Relaxed structures: KBF4

Films of KBF4 were cut with (001), (010) or (100) faces. Each has the bulk's composition, and bare surfaces. The in-plane lattice was held at the bulk's, and all atoms relaxed.

KBF4 (Pnma), relaxed in HSE06:
{"group": "Pnma", "cell": {"a": 8.728, "b": 5.542, "c": 7.1}, "sites": [["B", "4c", 0.0615, 0.25, 0.6885], ["F", "4c", 0.0822, 0.75, 0.3953], ["F", "4c", 0.1772, 0.25, 0.5531], ["F", "8d", 0.0769, 0.0441, 0.8028], ["K", "4c", 0.185, 0.25, 0.1592]]}

KBF4 (Pnma), relaxed in PBEsol:
{"group": "Pnma", "cell": {"a": 8.636, "b": 5.469, "c": 7.028}, "sites": [["B", "4c", 0.0634, 0.25, 0.6881], ["F", "4c", 0.0818, 0.75, 0.3991], ["F", "4c", 0.1826, 0.25, 0.5525], ["F", "8d", 0.078, 0.0402, 0.8048], ["K", "4c", 0.1841, 0.25, 0.1591]]}

KBF4 (Pnma), relaxed in r2SCAN:
{"group": "Pnma", "cell": {"a": 8.591, "b": 5.381, "c": 6.968}, "sites": [["B", "4c", 0.0651, 0.25, 0.6891], ["F", "4c", 0.0798, 0.75, 0.4006], ["F", "4c", 0.1856, 0.25, 0.5543], ["F", "8d", 0.0788, 0.0377, 0.8063], ["K", "4c", 0.1834, 0.25, 0.1591]]}

KBF4 (Pnma), relaxed in r2SCAN+rVV10:
{"group": "Pnma", "cell": {"a": 8.487, "b": 5.314, "c": 6.879}, "sites": [["B", "4c", 0.0679, 0.25, 0.689], ["F", "4c", 0.0768, 0.75, 0.4065], ["F", "4c", 0.1928, 0.25, 0.5563], ["F", "8d", 0.0795, 0.0353, 0.8082], ["K", "4c", 0.182, 0.25, 0.1606]]}

The (001) surface of KBF4 (Pnma), 10.5 Å film, relaxed in HSE06:
36
Lattice="8.7056 0 0 0 5.5569 0 0 0 22.8019" pbc="T T F"
F 7.047 4.168 6.473
F 0.627 4.168 6.707
K 5.92 1.389 7.385
B 8.122 4.168 7.354
F 3.733 3.016 7.491
F 3.733 5.319 7.491
F 8.026 3.02 8.184
F 8.026 5.315 8.184
B 3.818 4.168 8.284
K 1.642 1.389 8.472
F 5.043 4.168 8.957
F 2.764 4.168 9.205
F 5.961 1.389 10.079
F 3.686 1.389 10.356
K 7.112 4.168 10.765
F 0.669 0.249 10.986
B 4.913 1.389 11.003
F 0.669 2.529 10.986
F 5.022 0.249 11.816
B 0.56 1.389 11.799
F 5.022 2.529 11.816
K 2.76 4.168 12.036
F 8.039 1.389 12.446
F 1.608 1.389 12.723
F 7.117 4.168 13.597
F 0.691 4.168 13.845
K 5.994 1.389 14.33
B 8.171 4.168 14.518
F 3.674 3.02 14.618
F 3.674 5.315 14.618
F 8.086 3.016 15.31
F 8.086 5.319 15.31
K 1.567 1.389 15.417
B 3.77 4.168 15.448
F 4.98 4.168 16.094
F 2.694 4.168 16.329

The (001) surface of KBF4 (Pnma), 10.5 Å film, relaxed in PBEsol:
36
Lattice="8.6354 0 0 0 5.4685 0 0 0 22.8019" pbc="T T F"
F 6.962 4.101 6.524
F 0.63 4.101 6.748
K 5.872 1.367 7.429
B 8.051 4.101 7.403
F 3.694 2.944 7.509
F 3.694 5.259 7.509
F 7.957 2.947 8.241
F 7.957 5.255 8.241
B 3.779 4.101 8.307
K 1.627 1.367 8.503
F 5.011 4.101 8.986
F 2.715 4.101 9.231
F 5.95 1.367 10.087
F 3.657 1.367 10.352
K 7.06 4.101 10.772
F 0.676 0.22 10.973
B 4.888 1.367 11.01
F 0.676 2.514 10.973
F 4.994 0.22 11.829
B 0.57 1.367 11.792
F 4.994 2.514 11.829
K 2.742 4.101 12.029
F 7.975 1.367 12.45
F 1.632 1.367 12.714
F 7.033 4.101 13.57
F 0.694 4.101 13.816
K 5.945 1.367 14.299
B 8.097 4.101 14.495
F 3.64 2.947 14.561
F 3.64 5.255 14.561
F 8.012 2.944 15.293
F 8.012 5.259 15.293
K 1.554 1.367 15.373
B 3.733 4.101 15.399
F 4.947 4.101 16.054
F 2.645 4.101 16.278

The (001) surface of KBF4 (Pnma), 10.5 Å film, relaxed in r2SCAN:
36
Lattice="8.5862 0 0 0 5.3873 0 0 0 22.8019" pbc="T T F"
F 6.936 4.04 6.589
F 0.642 4.04 6.851
K 5.84 1.347 7.437
F 3.661 2.889 7.523
B 8.007 4.04 7.486
F 3.661 5.192 7.523
F 7.9 2.892 8.315
B 3.739 4.04 8.32
F 7.9 5.189 8.315
K 1.607 1.347 8.525
F 4.963 4.04 9.007
F 2.673 4.04 9.234
F 5.946 1.347 10.1
F 3.657 1.347 10.338
K 7.024 4.04 10.793
F 0.681 0.206 10.976
B 4.878 1.347 11.008
F 0.681 2.488 10.976
F 4.974 0.206 11.825
B 0.584 1.347 11.794
F 4.974 2.488 11.825
K 2.73 4.04 12.009
F 7.95 1.347 12.464
F 1.652 1.347 12.702
F 6.966 4.04 13.568
F 0.67 4.04 13.795
K 5.9 1.347 14.277
F 3.607 2.892 14.487
B 8.033 4.04 14.482
F 3.607 5.189 14.487
F 7.955 2.889 15.279
B 3.713 4.04 15.316
F 7.955 5.192 15.279
K 1.547 1.347 15.364
F 4.935 4.04 15.951
F 2.643 4.04 16.213

The (001) surface of KBF4 (Pnma), 10.5 Å film, relaxed in r2SCAN+rVV10:
36
Lattice="8.4981 0 0 0 5.3056 0 0 0 22.8019" pbc="T T F"
F 6.868 3.979 6.633
F 0.66 3.979 6.919
K 5.781 1.326 7.458
F 3.612 2.83 7.54
B 7.929 3.979 7.541
F 3.612 5.129 7.54
B 3.691 3.979 8.338
F 7.814 2.832 8.368
F 7.814 5.126 8.368
K 1.583 1.326 8.551
F 4.916 3.979 9.023
F 2.626 3.979 9.253
F 5.906 1.326 10.11
F 3.616 1.326 10.338
K 6.952 3.979 10.806
F 0.679 0.186 10.972
B 4.834 1.326 11.012
F 0.679 2.467 10.972
F 4.928 0.186 11.83
B 0.585 1.326 11.79
F 4.928 2.467 11.83
K 2.703 3.979 11.995
F 7.865 1.326 12.464
F 1.657 1.326 12.692
F 6.875 3.979 13.548
F 0.667 3.979 13.779
K 5.832 1.326 14.251
F 3.565 2.832 14.434
F 3.565 5.126 14.434
B 7.94 3.979 14.464
K 1.532 1.326 15.343
F 7.861 2.83 15.262
B 3.68 3.979 15.261
F 7.861 5.129 15.262
F 4.909 3.979 15.883
F 2.619 3.979 16.169

The (010) surface of KBF4 (Pnma), 8.2 Å film, relaxed in HSE06:
36
Lattice="7.0958 0 0 0 8.7056 0 0 0 20.7637" pbc="T T F"
F 2.092 3.608 6.522
F 1.456 7.961 6.522
F 2.989 0.669 7.481
F 0.559 5.021 7.481
F 0.216 2.775 7.563
B 1.19 3.778 7.553
F 3.332 7.128 7.563
B 2.358 8.131 7.553
K 4.471 2.814 7.751
K 6.173 7.166 7.751
F 1.92 3.71 8.78
F 1.628 8.063 8.78
F 5.724 0.725 9.24
F 4.919 5.078 9.24
B 4.918 0.552 10.382
F 3.918 1.527 10.382
K 1.116 1.623 10.382
F 6.252 3.628 10.382
B 5.726 4.905 10.382
F 6.726 5.88 10.382
K 2.432 5.976 10.382
F 4.391 7.981 10.382
F 5.724 0.725 11.524
F 4.919 5.078 11.524
F 1.92 3.71 11.984
F 1.628 8.063 11.984
K 4.471 2.814 13.012
K 6.173 7.166 13.012
F 0.216 2.775 13.201
B 1.19 3.778 13.21
F 3.332 7.128 13.201
B 2.358 8.131 13.21
F 2.989 0.669 13.283
F 0.559 5.021 13.283
F 2.092 3.608 14.241
F 1.456 7.961 14.241

The (010) surface of KBF4 (Pnma), 8.2 Å film, relaxed in PBEsol:
36
Lattice="7.0275 0 0 0 8.6354 0 0 0 20.7637" pbc="T T F"
F 2.084 3.568 6.554
F 1.429 7.885 6.554
F 2.981 0.663 7.518
F 0.533 4.981 7.518
F 0.216 2.718 7.625
B 1.183 3.739 7.596
F 3.298 7.035 7.625
B 2.331 8.056 7.596
K 4.426 2.798 7.801
K 6.115 7.116 7.801
F 1.93 3.689 8.826
F 1.584 8.007 8.826
F 5.677 0.738 9.233
F 4.864 5.056 9.233
B 4.865 0.56 10.382
F 3.858 1.539 10.382
K 1.094 1.62 10.382
F 6.197 3.59 10.382
B 5.676 4.877 10.382
K 2.42 5.938 10.382
F 6.684 5.857 10.382
F 4.344 7.908 10.382
F 5.677 0.738 11.531
F 4.864 5.056 11.531
F 1.93 3.689 11.938
F 1.584 8.007 11.938
K 4.426 2.798 12.963
K 6.115 7.116 12.963
F 0.216 2.718 13.138
F 3.298 7.035 13.138
F 2.981 0.663 13.246
B 1.183 3.739 13.168
F 0.533 4.981 13.246
B 2.331 8.056 13.168
F 2.084 3.568 14.209
F 1.429 7.885 14.209

The (010) surface of KBF4 (Pnma), 8.2 Å film, relaxed in r2SCAN:
36
Lattice="6.9668 0 0 0 8.5862 0 0 0 20.7637" pbc="T T F"
F 2.07 3.563 6.582
F 1.413 7.856 6.582
F 2.969 0.635 7.59
B 1.197 3.707 7.644
F 0.515 4.928 7.59
B 2.286 8 7.644
F 0.26 2.663 7.691
F 3.223 6.957 7.691
K 4.427 2.792 7.812
K 6.023 7.085 7.812
F 1.969 3.669 8.849
F 1.514 7.963 8.849
F 5.625 0.745 9.238
F 4.825 5.038 9.238
B 4.814 0.577 10.382
K 1.086 1.609 10.382
F 3.822 1.564 10.382
F 6.171 3.592 10.382
B 5.636 4.87 10.382
K 2.398 5.902 10.382
F 6.628 5.857 10.382
F 4.279 7.885 10.382
F 5.625 0.745 11.526
F 4.825 5.038 11.526
F 1.969 3.669 11.914
F 1.514 7.963 11.914
K 4.427 2.792 12.952
K 6.023 7.085 12.952
F 0.26 2.663 13.072
B 1.197 3.707 13.12
F 3.223 6.957 13.072
B 2.286 8 13.12
F 2.969 0.635 13.173
F 0.515 4.928 13.173
F 2.07 3.563 14.182
F 1.413 7.856 14.182

The (010) surface of KBF4 (Pnma), 8.2 Å film, relaxed in r2SCAN+rVV10:
36
Lattice="6.8799 0 0 0 8.4981 0 0 0 20.7637" pbc="T T F"
F 2.061 3.542 6.601
F 1.379 7.791 6.601
F 2.957 0.614 7.635
F 0.483 4.863 7.635
F 0.283 2.592 7.716
B 1.195 3.657 7.672
F 3.157 6.841 7.716
B 2.245 7.906 7.672
K 4.403 2.774 7.819
K 5.917 7.023 7.819
F 1.976 3.626 8.869
F 1.464 7.875 8.869
F 5.566 0.744 9.239
F 4.754 4.993 9.239
B 4.752 0.592 10.382
K 1.085 1.585 10.382
F 3.783 1.6 10.382
F 6.131 3.575 10.382
B 5.568 4.841 10.382
K 2.355 5.834 10.382
F 6.537 5.849 10.382
F 4.189 7.824 10.382
F 5.566 0.744 11.524
F 4.754 4.993 11.524
F 1.976 3.626 11.895
F 1.464 7.875 11.895
K 4.403 2.774 12.945
K 5.917 7.023 12.945
F 0.283 2.592 13.047
F 3.157 6.841 13.047
F 2.957 0.614 13.128
B 1.195 3.657 13.092
F 0.483 4.863 13.128
B 2.245 7.906 13.092
F 2.061 3.542 14.163
F 1.379 7.791 14.163

The (100) surface of KBF4 (Pnma), 13.0 Å film, relaxed in HSE06:
36
Lattice="5.5569 0 0 0 7.0958 0 0 0 24.8127" pbc="T T F"
F 1.389 6.677 6.437
K 1.389 2.266 6.748
F 4.168 1.293 7.168
F 0.258 4.842 7.236
F 2.521 4.842 7.236
B 1.389 5.661 7.387
B 4.168 1.495 8.543
F 1.389 6.221 8.673
F 3.022 2.24 8.886
F 5.313 2.24 8.886
F 4.168 0.311 9.258
K 4.168 4.758 9.537
K 1.389 1.13 10.851
F 1.389 3.913 10.879
F 4.168 2.724 11.689
F 0.248 5.722 11.681
F 2.53 5.722 11.681
B 1.389 4.909 11.846
B 4.168 2.187 12.967
F 3.027 1.373 13.132
F 5.309 1.373 13.132
F 1.389 4.372 13.124
F 4.168 3.182 13.934
K 4.168 5.966 13.962
K 1.389 2.337 15.276
F 1.389 6.785 15.554
F 0.244 4.856 15.926
F 2.535 4.856 15.926
F 4.168 0.875 16.14
B 1.389 5.601 16.27
B 4.168 1.435 17.426
F 3.036 2.254 17.577
F 5.299 2.254 17.577
F 1.389 5.803 17.645
K 4.168 4.83 18.064
F 4.168 0.419 18.376

The (100) surface of KBF4 (Pnma), 13.0 Å film, relaxed in PBEsol:
36
Lattice="5.4685 0 0 0 7.0275 0 0 0 24.8127" pbc="T T F"
F 1.367 6.589 6.474
K 1.367 2.208 6.77
F 4.101 1.23 7.185
F 0.228 4.728 7.239
F 2.506 4.728 7.239
B 1.367 5.549 7.409
B 4.101 1.448 8.565
F 1.367 6.083 8.715
F 2.949 2.203 8.904
F 5.254 2.203 8.904
F 4.101 0.267 9.302
K 4.101 4.676 9.553
K 1.367 1.094 10.861
F 1.367 3.838 10.906
F 4.101 2.68 11.655
F 0.219 5.675 11.676
F 2.516 5.675 11.676
B 1.367 4.859 11.86
B 4.101 2.169 12.953
F 2.953 1.353 13.136
F 5.25 1.353 13.136
F 1.367 4.348 13.157
F 4.101 3.189 13.907
K 4.101 5.933 13.952
K 1.367 2.351 15.26
F 1.367 6.76 15.511
F 0.214 4.824 15.909
F 2.52 4.824 15.909
F 4.101 0.945 16.098
B 1.367 5.579 16.247
B 4.101 1.479 17.404
F 2.963 2.3 17.573
F 5.24 2.3 17.573
F 1.367 5.797 17.628
K 4.101 4.82 18.043
F 4.101 0.438 18.339

The (100) surface of KBF4 (Pnma), 13.0 Å film, relaxed in r2SCAN:
36
Lattice="5.3873 0 0 0 6.9668 0 0 0 24.8127" pbc="T T F"
F 1.347 6.558 6.553
K 1.347 2.219 6.758
F 4.04 1.172 7.228
F 0.212 4.699 7.295
F 2.482 4.699 7.295
B 1.347 5.513 7.474
B 4.04 1.436 8.596
F 1.347 6.029 8.783
F 2.892 2.197 8.908
F 5.189 2.197 8.908
F 4.04 0.283 9.37
K 4.04 4.627 9.611
K 1.347 1.063 10.845
F 1.347 3.8 10.918
F 4.04 2.677 11.646
F 0.203 5.621 11.701
F 2.491 5.621 11.701
B 1.347 4.808 11.876
B 4.04 2.158 12.936
F 2.897 1.345 13.112
F 5.184 1.345 13.112
F 1.347 4.289 13.167
F 4.04 3.167 13.894
K 4.04 5.904 13.968
K 1.347 2.34 15.202
F 1.347 6.684 15.443
F 0.199 4.77 15.905
F 2.495 4.77 15.905
F 4.04 0.937 16.03
B 1.347 5.531 16.217
B 4.04 1.454 17.339
F 2.905 2.267 17.518
F 5.176 2.267 17.518
F 1.347 5.795 17.584
K 4.04 4.748 18.055
F 4.04 0.408 18.26

The (100) surface of KBF4 (Pnma), 13.0 Å film, relaxed in r2SCAN+rVV10:
36
Lattice="5.3056 0 0 0 6.8799 0 0 0 24.8127" pbc="T T F"
F 1.326 6.447 6.438
K 1.326 2.165 6.829
F 0.193 4.663 7.343
F 2.46 4.663 7.343
F 3.979 0.982 7.417
B 1.326 5.489 7.448
B 3.979 1.406 8.74
F 1.326 6.127 8.705
F 2.835 2.199 8.965
F 5.124 2.199 8.965
F 3.979 0.351 9.646
K 3.979 4.604 9.629
F 1.326 3.794 10.813
K 1.326 1.061 10.881
F 3.979 2.755 11.722
F 0.185 5.556 11.714
F 2.467 5.556 11.714
B 1.326 4.733 11.84
B 3.979 2.147 12.972
F 2.838 1.324 13.098
F 5.12 1.324 13.098
F 1.326 4.125 13.09
K 3.979 5.819 13.932
F 3.979 3.086 14
K 1.326 2.276 15.184
F 1.326 6.529 15.167
F 0.182 4.681 15.848
F 2.471 4.681 15.848
F 3.979 0.753 16.108
B 1.326 5.474 16.073
B 3.979 1.391 17.365
F 1.326 5.898 17.396
F 2.845 2.217 17.47
F 5.113 2.217 17.47
K 3.979 4.715 17.984
F 3.979 0.433 18.375
